Relaxed structures: SrCu2O2

The amount of N in SrCu2O2 was varied, by putting it in place of one O atom in cells of 20 and 10 atoms. In each cell the atoms and the lattice relaxed.

SrCu2O2 (I41/amd), relaxed in PBE (Quantum ESPRESSO):
{"group": "I4_1/amd", "origin": 2, "cell": {"a": 5.536, "c": 9.83}, "sites": [["Cu", "8d", 0, 0, 0.5], ["O", "8e", 0, 0.25, 0.1245], ["Sr", "4a", 0, 0.25, 0.875]]}

SrCu2O2 (I41/amd), relaxed in PBEsol+D3(BJ) (VASP):
{"group": "I4_1/amd", "origin": 2, "cell": {"a": 5.314, "c": 9.775}, "sites": [["Cu", "8c", 0, 0, 0], ["O", "8e", 0, 0.25, 0.1284], ["Sr", "4b", 0, 0.25, 0.375]]}

SrCu2O2 (I41/amd), relaxed in TPSS (VASP):
{"group": "I4_1/amd", "origin": 2, "cell": {"a": 5.442, "c": 9.917}, "sites": [["Cu", "8c", 0, 0, 0], ["O", "8e", 0, 0.25, 0.1281], ["Sr", "4b", 0, 0.25, 0.375]]}

SrCu2O2 (I41/amd), relaxed in PBE+D3 (SIESTA):
{"group": "I4_1/amd", "origin": 2, "cell": {"a": 5.414, "c": 9.975}, "sites": [["Cu", "8c", 0, 0, 0], ["O", "8e", 0, 0.25, 0.1289], ["Sr", "4b", 0, 0.25, 0.375]]}

N substituting for O in SrCu2O2 (I41/amd), 12.5% N, spin-polarized, relaxed in PBEsol+D3(BJ) (VASP):
20
Lattice="-2.6761 -2.6391 -4.9074 -2.6761 -2.6391 4.9074 -5.3401 5.266 0" pbc="T T T"
Cu -2.684 -1.355 -3.651
Cu -8.008 1.343 -3.651
O -5.346 -0.006 -2.513
N -2.676 -2.639 -2.398
Cu -6.689 0.03 -1.276
Cu -4.003 -0.042 -1.276
Cu -9.325 0.023 -1.237
Cu -1.368 -0.035 -1.237
O -5.374 -2.658 -0.025
Sr -2.676 -2.639 0.041
O -7.984 -0.007 0.016
O -2.708 -0.005 0.016
O -5.319 2.645 -0.025
Cu -5.358 -1.339 1.232
Cu -5.335 1.327 1.232
O -2.676 -2.639 2.463
Sr -8.002 -0.004 2.459
O -5.346 -0.006 2.478
Sr -2.69 -0.009 2.459
Sr -5.346 -0.006 4.893

N substituting for O in SrCu2O2 (I41/amd), 12.5% N, spin-polarized, relaxed in TPSS (VASP):
20
Lattice="-2.7376 -2.7145 -4.9719 -2.7376 -2.7145 4.9719 -5.4763 5.4303 0" pbc="T T T"
Cu -2.745 -1.376 -3.723
Cu -8.206 1.377 -3.723
N -2.738 -2.715 -2.486
O -5.476 0.001 -2.526
Cu -6.835 0.021 -1.252
Cu -4.116 -0.02 -1.252
Cu -9.568 0.021 -1.237
Cu -1.383 -0.02 -1.237
O -5.495 -2.714 -0.025
Sr -2.738 -2.715 0.03
O -8.192 0.004 0.023
O -2.76 -0.003 0.023
O -5.456 2.716 -0.025
Cu -5.484 -1.349 1.232
Cu -5.468 1.35 1.232
O -2.738 -2.715 2.489
Sr -8.195 0.006 2.489
O -5.476 0.001 2.512
Sr -2.756 -0.004 2.489
Sr -5.476 0.001 4.969

N substituting for O in SrCu2O2 (I41/amd), 12.5% N, spin-polarized, relaxed in PBE+D3 (SIESTA):
20
Lattice="-2.7276 -2.687 -5.0069 -2.7276 -2.687 5.0069 -5.446 5.3649 0" pbc="T T T"
Cu -2.735 -1.379 -3.715
Cu -8.166 1.37 -3.715
O -5.451 -0.005 -2.569
N -2.728 -2.687 -2.438
Cu -9.504 0.03 -1.271
Cu -6.825 0.035 -1.308
Cu -4.076 -0.044 -1.308
Cu -1.397 -0.039 -1.271
O -5.481 -2.71 -0.025
Sr -2.728 -2.687 0.042
O -8.143 -0.004 0.018
O -2.758 -0.005 0.018
O -5.42 2.701 -0.025
Cu -5.463 -1.363 1.258
Cu -5.438 1.354 1.258
O -2.728 -2.687 2.502
Sr -8.155 -0.001 2.509
O -5.451 -0.005 2.534
Sr -2.746 -0.008 2.509
Sr -5.451 -0.005 4.994

N substituting for O in SrCu2O2 (I41/amd), 25% N, spin-polarized, relaxed in PBEsol+D3(BJ) (VASP):
10
Lattice="-5.3755 0 0 0 5.2285 0 2.6877 -2.6143 -4.9314" pbc="T T T"
Sr 0 0 -4.9
Cu -2.688 -1.33 -3.659
Cu -2.688 1.33 -3.659
O 0 0 -2.487
N -2.688 2.614 -2.41
Sr 0 2.614 -2.447
Cu -3.984 0 -1.309
Cu -1.391 0 -1.309
O -2.688 0 -0.005
O 0 2.614 -0.007

N substituting for O in SrCu2O2 (I41/amd), 25% N, spin-polarized, relaxed in TPSS (VASP):
10
Lattice="-5.5117 0 0 0 5.3798 0 2.7558 -2.6899 -4.9941" pbc="T T T"
Sr 0 0 -4.96
Cu -2.756 -1.371 -3.718
Cu -2.756 1.371 -3.718
O 0 0 -2.512
N -2.756 2.69 -2.458
Sr 0 2.69 -2.48
Cu -4.093 0 -1.31
Cu -1.419 0 -1.31
O -2.756 0 -0.002
O 0 2.69 -0.006

N substituting for O in SrCu2O2 (I41/amd), 25% N, spin-polarized, relaxed in PBE+D3 (SIESTA):
10
Lattice="-5.4865 0 0 0 5.3145 0 2.7432 -2.6572 -5.0328" pbc="T T T"
Sr 0 0 -4.997
Cu -2.743 -1.35 -3.719
Cu -2.743 1.35 -3.719
O 0 0 -2.548
Sr 0 2.657 -2.495
N -2.743 2.657 -2.443
Cu -4.055 0 -1.356
Cu -1.431 0 -1.356
O -2.743 0 -0.009
O 0 2.657 -0.003
